Relaxed structures: Cu

Films of Cu with (110) faces were cut to different thicknesses. Each has the bulk's composition, and bare surfaces. The in-plane lattice was held at the bulk's, and all atoms relaxed.

The (110) surface of Cu (Fm-3m), 7.5 Å film, relaxed in PBEsol (GPAW):
6
Lattice="2.5296 0 0 0 3.5774 0 0 0 19.2897" pbc="T T F"
Cu 1.265 1.789 6.564
Cu 0 0 7.702
Cu 1.265 1.789 9.03
Cu 0 0 10.259
Cu 1.265 1.789 11.588
Cu 0 0 12.725
